Relaxed structures: MgY3Sc3Se8

One point defect at a time was put into MgY3Sc3Se8: Sc vacancy; Se vacancy (5-fold site); C interstitial. The perfect cell has 30 atoms. Its lattice was held, and the atoms relaxed.

MgY3Sc3Se8 (R-3m), relaxed in r2SCAN:
{"group": "R-3m", "cell": {"a": 7.877, "c": 19.478}, "sites": [["Mg", "3a", 0, 0, 0], ["Sc", "9e", 0, 0.5, 0], ["Se", "6c", 0, 0, 0.255], ["Se", "18h", 0.0014, 0.5007, 0.2545], ["Y", "9d", 0, 0.5, 0.5]]}

MgY3Sc3Se8 (R-3m), relaxed in PBEsol:
{"group": "R-3m", "cell": {"a": 7.784, "c": 19.241}, "sites": [["Mg", "3a", 0, 0, 0], ["Sc", "9e", 0, 0.5, 0], ["Se", "6c", 0, 0, 0.2553], ["Se", "18h", 0.0049, 0.5025, 0.2539], ["Y", "9d", 0, 0.5, 0.5]]}

A neutral Sc vacancy in MgY3Sc3Se8 (R-3m), 30-atom cell, relaxed in r2SCAN:
{"group": "C2/m", "cell": {"a": 13.644, "b": 7.877, "c": 13.759, "beta": 109.3}, "sites": [["Mg", "2a", 0, 0, 0], ["Mg", "2d", 0, 0.5, 0.5], ["Sc", "2b", 0, 0.5, 0], ["Sc", "4e", 0.25, 0.25, 0], ["Sc", "4f", 0.25, 0.25, 0.5], ["Se", "4i", 0.1268, 0, 0.3839], ["Se", "4i", 0.1271, 0.5, 0.8814], ["Se", "4i", 0.1285, 0, 0.8818], ["Se", "4i", 0.1293, 0.5, 0.3798], ["Se", "8j", 0.1213, 0.2509, 0.1185], ["Se", "8j", 0.1256, 0.2526, 0.6184], ["Y", "4i", 0.2495, 0.5, 0.7482], ["Y", "8j", 0.0021, 0.2487, 0.7454]]}

A neutral Sc vacancy in MgY3Sc3Se8 (R-3m), 30-atom cell, relaxed in PBEsol:
{"group": "C2/m", "cell": {"a": 13.483, "b": 7.784, "c": 13.592, "beta": 109.31}, "sites": [["Mg", "2a", 0, 0, 0], ["Mg", "2d", 0, 0.5, 0.5], ["Sc", "2b", 0, 0.5, 0], ["Sc", "4e", 0.25, 0.25, 0], ["Sc", "4f", 0.25, 0.25, 0.5], ["Se", "4i", 0.1256, 0, 0.3856], ["Se", "4i", 0.1275, 0.5, 0.8816], ["Se", "4i", 0.1299, 0, 0.8809], ["Se", "4i", 0.1312, 0.5, 0.3785], ["Se", "8j", 0.1228, 0.2532, 0.1195], ["Se", "8j", 0.1254, 0.2484, 0.618], ["Y", "4i", 0.2493, 0.5, 0.7469], ["Y", "8j", 0.0019, 0.2491, 0.7458]]}

A neutral Se vacancy (5-fold site) in MgY3Sc3Se8 (R-3m), 30-atom cell, relaxed in r2SCAN:
29
Lattice="-7.8772 0 0 -3.9386 6.8218 0 3.9386 2.2739 -12.9854" pbc="T T T"
Sc -1.95 5.674 -12.983
Sc -5.864 5.787 -12.926
Sc -4.005 9.007 -12.926
Se -3.929 4.541 -11.468
Se 0.051 4.518 -11.506
Se -1.959 7.954 -11.468
Se -5.882 7.944 -11.413
Y -1.941 3.396 -9.777
Y -7.851 6.805 -9.777
Y -5.884 3.397 -9.738
Se -3.917 2.261 -8.013
Se 0.016 2.267 -8.013
Se -5.894 5.674 -8.013
Se -1.958 5.678 -8.015
Sc -5.91 1.138 -6.457
Mg -7.873 4.546 -6.474
Sc -3.941 4.549 -6.457
Sc -5.884 7.945 -6.479
Se -5.891 3.401 -4.927
Se -1.969 3.39 -4.929
Se -7.859 6.832 -4.929
Se -3.93 6.817 -4.947
Y -7.848 2.267 -3.219
Y -9.846 5.685 -3.216
Y -5.887 5.663 -3.219
Se -5.858 1.143 -1.531
Se -7.862 4.539 -1.524
Se -3.919 4.502 -1.531
Mg -0.408 0.235 -0.343

A neutral Se vacancy (5-fold site) in MgY3Sc3Se8 (R-3m), 30-atom cell, relaxed in PBEsol:
29
Lattice="-7.7845 0 0 -3.8922 6.7416 0 3.8922 2.2472 -12.8271" pbc="T T T"
Sc -1.928 5.608 -12.822
Sc -5.8 5.708 -12.777
Sc -3.951 8.91 -12.777
Se 0.05 4.465 -11.37
Se -3.883 4.526 -11.304
Se -1.969 7.841 -11.304
Se -5.849 7.872 -11.312
Y -1.921 3.364 -9.652
Y 0.019 6.723 -9.652
Y -5.816 3.358 -9.619
Se -3.869 2.234 -7.911
Se 0.015 2.215 -7.929
Se -5.803 5.621 -7.929
Se -1.957 5.624 -7.925
Sc -5.837 1.126 -6.38
Mg -7.779 4.491 -6.395
Sc -3.894 4.492 -6.38
Sc -5.815 7.852 -6.397
Se -1.964 3.338 -4.857
Se -5.803 3.35 -4.851
Se -3.882 6.736 -4.887
Se -7.766 6.774 -4.857
Y -7.754 2.24 -3.183
Y -9.725 5.615 -3.175
Y -5.817 5.595 -3.183
Se -5.759 1.147 -1.532
Se -3.873 4.414 -1.532
Se -7.766 4.483 -1.501
Mg -0.373 0.216 -0.312

A neutral C interstitial in MgY3Sc3Se8 (R-3m), 30-atom cell, relaxed in r2SCAN:
31
Lattice="-7.8772 0 0 -3.9386 6.8218 0 3.9386 2.2739 -12.9854" pbc="T T T"
Sc -5.587 5.479 -12.793
Sc -2.331 5.479 -12.793
C -3.959 4.17 -11.89
Se -5.978 8.006 -11.588
Se -1.94 8.006 -11.588
Se -0.021 4.572 -11.546
Se -3.959 5.614 -10.588
Y -5.725 3.525 -10.003
Y -2.194 3.525 -10.003
Y -0.021 6.855 -9.815
Se -3.959 2.299 -8.097
Se -0.021 2.308 -8.147
Se -6.016 5.669 -7.982
Se -1.903 5.669 -7.982
Sc -1.969 1.155 -6.559
Sc 1.928 1.155 -6.559
Mg -0.021 4.5 -6.508
Sc -3.959 4.564 -6.528
Se -5.904 3.391 -4.992
Se -2.014 3.391 -4.992
Se -7.898 6.838 -4.974
Se -3.959 6.823 -5.022
Y -0.021 2.257 -3.304
Y -5.888 5.665 -3.266
Y -2.031 5.665 -3.266
Se -5.869 1.17 -1.646
Se -2.049 1.17 -1.646
Se -7.898 4.529 -1.563
Se -3.959 4.55 -1.552
Mg -0.021 0.069 -0.073
Sc -7.898 6.823 -0.065

A neutral C interstitial in MgY3Sc3Se8 (R-3m), 30-atom cell, relaxed in PBEsol:
31
Lattice="-7.7845 0 0 -3.8922 6.7416 0 3.8922 2.2472 -12.8271" pbc="T T T"
Sc -5.532 5.427 -12.644
Sc -2.294 5.427 -12.644
C -3.913 4.118 -11.712
Se -0.02 4.518 -11.414
Se -5.9 7.906 -11.448
Se -1.925 7.906 -11.448
Se -3.913 5.59 -10.451
Y -5.656 3.486 -9.883
Y -2.169 3.486 -9.883
Y -0.02 6.77 -9.701
Se -0.02 2.27 -8.068
Se -3.913 2.268 -7.996
Se -5.935 5.6 -7.895
Se -1.891 5.6 -7.895
Sc -1.941 1.137 -6.481
Sc 1.901 1.137 -6.481
Sc -3.913 4.509 -6.452
Mg -0.02 4.436 -6.404
Se -3.913 6.739 -4.965
Se -5.804 3.332 -4.913
Se -2.021 3.332 -4.913
Se -7.805 6.776 -4.905
Y -0.02 2.228 -3.264
Y -5.817 5.596 -3.223
Y -2.009 5.596 -3.223
Se -5.772 1.176 -1.641
Se -2.053 1.176 -1.641
Se -7.805 4.476 -1.543
Se -3.913 4.459 -1.509
Mg -0.02 0.085 -0.097
Sc -7.805 6.742 -0.066
